Relaxed structures: Ti2Pd

The amount of Pt in Ti2Pd was varied, by putting it in place of one Pd atom in cells of 54, 27 and 15 atoms. In each cell the atoms and the lattice relaxed.

Ti2Pd (I4/mmm), relaxed in r2SCAN+D3(BJ)-ATM:
{"group": "I4/mmm", "cell": {"a": 3.093, "c": 9.895}, "sites": [["Pd", "2a", 0, 0, 0], ["Ti", "4e", 0, 0, 0.3358]]}

Pt substituting for Pd in Ti2Pd (I4/mmm), 5.56% Pt, relaxed in r2SCAN:
{"group": "P4/mmm", "cell": {"a": 9.312, "c": 9.919}, "sites": [["Pd", "1d", 0.5, 0.5, 0.5], ["Pd", "4j", 0.3338, 0.3338, 0], ["Pd", "4k", 0.1659, 0.1659, 0.5], ["Pd", "4l", 0, 0.334, 0], ["Pd", "4o", 0.1666, 0.5, 0.5], ["Pt", "1a", 0, 0, 0], ["Ti", "2g", 0, 0, 0.3341], ["Ti", "2h", 0.5, 0.5, 0.1647], ["Ti", "8r", 0.1666, 0.1666, 0.1634], ["Ti", "8r", 0.3332, 0.3332, 0.3361], ["Ti", "8s", 0, 0.3333, 0.3358], ["Ti", "8t", 0.1667, 0.5, 0.1641]]}

Pt substituting for Pd in Ti2Pd (I4/mmm), 5.56% Pt, relaxed in PBEsol:
{"group": "P4/mmm", "cell": {"a": 9.269, "c": 9.773}, "sites": [["Pd", "1d", 0.5, 0.5, 0.5], ["Pd", "4j", 0.3338, 0.3338, 0], ["Pd", "4k", 0.1658, 0.1658, 0.5], ["Pd", "4l", 0, 0.3336, 0], ["Pd", "4o", 0.1666, 0.5, 0.5], ["Pt", "1a", 0, 0, 0], ["Ti", "2g", 0, 0, 0.3339], ["Ti", "2h", 0.5, 0.5, 0.1648], ["Ti", "8r", 0.1667, 0.1667, 0.1637], ["Ti", "8r", 0.3332, 0.3332, 0.336], ["Ti", "8s", 0, 0.3334, 0.3357], ["Ti", "8t", 0.1667, 0.5, 0.1643]]}

Pt substituting for Pd in Ti2Pd (I4/mmm), 5.56% Pt, relaxed in r2SCAN+D3(BJ)-ATM:
{"group": "P4/mmm", "cell": {"a": 9.288, "c": 9.87}, "sites": [["Pd", "1d", 0.5, 0.5, 0.5], ["Pd", "4j", 0.3338, 0.3338, 0], ["Pd", "4k", 0.1659, 0.1659, 0.5], ["Pd", "4l", 0, 0.3339, 0], ["Pd", "4o", 0.1667, 0.5, 0.5], ["Pt", "1a", 0, 0, 0], ["Ti", "2g", 0, 0, 0.3341], ["Ti", "2h", 0.5, 0.5, 0.1648], ["Ti", "8r", 0.1666, 0.1666, 0.1636], ["Ti", "8r", 0.3332, 0.3332, 0.336], ["Ti", "8s", 0, 0.3334, 0.3357], ["Ti", "8t", 0.1667, 0.5, 0.1643]]}

Pt substituting for Pd in Ti2Pd (I4/mmm), 5.56% Pt, relaxed in HSE06:
{"group": "P4/mmm", "cell": {"a": 9.209, "c": 10.094}, "sites": [["Pd", "1d", 0.5, 0.5, 0.5], ["Pd", "4j", 0.3341, 0.3341, 0], ["Pd", "4k", 0.1658, 0.1658, 0.5], ["Pd", "4l", 0, 0.3339, 0], ["Pd", "4o", 0.1666, 0.5, 0.5], ["Pt", "1a", 0, 0, 0], ["Ti", "2g", 0, 0, 0.3328], ["Ti", "2h", 0.5, 0.5, 0.1659], ["Ti", "8r", 0.1666, 0.1666, 0.1641], ["Ti", "8r", 0.3331, 0.3331, 0.3352], ["Ti", "8s", 0, 0.3332, 0.3347], ["Ti", "8t", "1/6", 0.5, 0.1653]]}

Pt substituting for Pd in Ti2Pd (I4/mmm), 11.1% Pt, relaxed in r2SCAN:
{"group": "I4/mmm", "cell": {"a": 9.314, "c": 9.909}, "sites": [["Pd", "8h", 0.1653, 0.1653, 0.5], ["Pd", "8i", 0, 0.3341, 0], ["Pt", "2a", 0, 0, 0], ["Ti", "4e", 0, 0, 0.3334], ["Ti", "16m", 0.1668, 0.1668, 0.1632], ["Ti", "16n", 0, 0.3333, 0.3357]]}

Pt substituting for Pd in Ti2Pd (I4/mmm), 11.1% Pt, relaxed in PBEsol:
{"group": "I4/mmm", "cell": {"a": 9.274, "c": 9.758}, "sites": [["Pd", "8h", 0.1653, 0.1653, 0.5], ["Pd", "8i", 0, 0.3338, 0], ["Pt", "2a", 0, 0, 0], ["Ti", "4e", 0, 0, 0.3333], ["Ti", "16m", 0.1668, 0.1668, 0.1634], ["Ti", "16n", 0, 0.3334, 0.3356]]}

Pt substituting for Pd in Ti2Pd (I4/mmm), 11.1% Pt, relaxed in r2SCAN+D3(BJ)-ATM:
{"group": "I4/mmm", "cell": {"a": 9.288, "c": 9.862}, "sites": [["Pd", "8h", 0.1655, 0.1655, 0.5], ["Pd", "8i", 0, 0.3338, 0], ["Pt", "2a", 0, 0, 0], ["Ti", "4e", 0, 0, 0.3334], ["Ti", "16m", 0.1668, 0.1668, 0.1635], ["Ti", "16n", 0, 0.3334, 0.3355]]}

Pt substituting for Pd in Ti2Pd (I4/mmm), 11.1% Pt, relaxed in HSE06:
{"group": "I4/mmm", "cell": {"a": 9.226, "c": 10.052}, "sites": [["Pd", "8h", 0.1653, 0.1653, 0.5], ["Pd", "8i", 0, 0.3336, 0], ["Pt", "2a", 0, 0, 0], ["Ti", "4e", 0, 0, 0.3326], ["Ti", "16m", 0.1668, 0.1668, 0.1637], ["Ti", "16n", 0, 0.3333, 0.3349]]}

Pt substituting for Pd in Ti2Pd (I4/mmm), 20% Pt, relaxed in r2SCAN:
{"group": "I4/m", "cell": {"a": 6.951, "c": 9.88}, "sites": [["Pd", "8h", 0.0993, 0.2985, 0.5], ["Pt", "2a", 0, 0, 0], ["Ti", "4e", 0, 0, 0.3343], ["Ti", "16i", 0.0998, 0.2997, 0.1636]]}

Pt substituting for Pd in Ti2Pd (I4/mmm), 20% Pt, relaxed in PBEsol:
{"group": "I4/m", "cell": {"a": 6.919, "c": 9.738}, "sites": [["Pd", "8h", 0.0993, 0.7013, 0.5], ["Pt", "2a", 0, 0, 0], ["Ti", "4e", 0, 0, 0.3342], ["Ti", "16i", 0.0998, 0.7002, 0.1638]]}

Pt substituting for Pd in Ti2Pd (I4/mmm), 20% Pt, relaxed in r2SCAN+D3(BJ)-ATM:
{"group": "I4/m", "cell": {"a": 6.932, "c": 9.836}, "sites": [["Pd", "8h", 0.0994, 0.2985, 0.5], ["Pt", "2a", 0, 0, 0], ["Ti", "4e", 0, 0, 0.3342], ["Ti", "16i", 0.0998, 0.2998, 0.1637]]}

Pt substituting for Pd in Ti2Pd (I4/mmm), 20% Pt, relaxed in HSE06:
{"group": "I4/m", "cell": {"a": 6.883, "c": 10.026}, "sites": [["Pd", "8h", 0.1022, 0.2981, 0.5], ["Pt", "2a", 0, 0, 0], ["Ti", "4e", 0, 0, 0.3331], ["Ti", "16i", 0.0998, 0.2999, 0.1642]]}
